Hf9WCr3P (P63/mmc)

The starting structure is that of Hf9W4P (P63/mmc), with the W on one of its sites replaced by Cr.

VASP relaxed the atoms and the lattice in PBE, with PBE PAW potentials (P, Cr_pv, Hf_pv, W_sv), a 520 eV cutoff, Gaussian smearing of 0.1 eV and 4×4×3 k-points along the computed cell's own vectors. The spins are collinear and spin–orbit coupling is left out, so no moment has an orbital part. An atom's moment is the part within a sphere round it, so the atoms' moments needn't add up to the cell's.

Computing times, on virtual CPUs of a shared server
Method | k-points | Work | Runs | Total CPU time
PBE (VASP) | 4×4×3 | 1 cell of 28 atoms, relaxed | 4 | 6.1 h
A total includes any relaxation, mostly from another method's geometry, and further runs for band edges, spin states, other properties or references, whose cells and meshes can differ.

The PBE formation energy is against the pure elements, each relaxed by the same method, and has no fitted corrections. In a test on known compounds, such values lay typically 0.05 eV per atom from measured enthalpies, and over 0.18 in one case of ten. It doesn't show whether the crystal is stable against other compounds.

The crystal is hexagonal, P63/mmc (No. 194), with a = 8.545 Å, c = 8.361 Å. These and the sites are of the conventional cell, and the computed one has 28 atoms.

Element | Site | Position | Spin moment in PBE (μB)
P | 2c | 1/3, 2/3, 1/4 | 0.00
Cr | 6h | 0.2142, 0.1071, 1/4 | 0.00
Hf | 12k | 0.1953, 0.3905, 0.0483 | 0.00
Hf | 6h | 0.5396, 0.0792, 1/4 | 0.00
W | 2a | 0, 0, 0 | 0.00

Net spin moment of the 28-atom cell: PBE gives 0.00 μB
Formation energy: PBE gives −0.220 eV/atom
Volume: PBE gives 18.88 Å³ per atom

In PBE the state given has no atom with a moment of 0.1 μB or more, and no gap or one of under 0.1 eV. Its spins started with sizes of 3 μB on Cr. The crystal was first relaxed from a start with parallel spins, and two other patterns of signs were then tried at that geometry. Both ended with much the same moments as the first. An order that wasn't tried may lie lower. The relaxation kept the symmetry of the atoms and their starting spins. Any distortions of under 0.02 Å were then averaged out.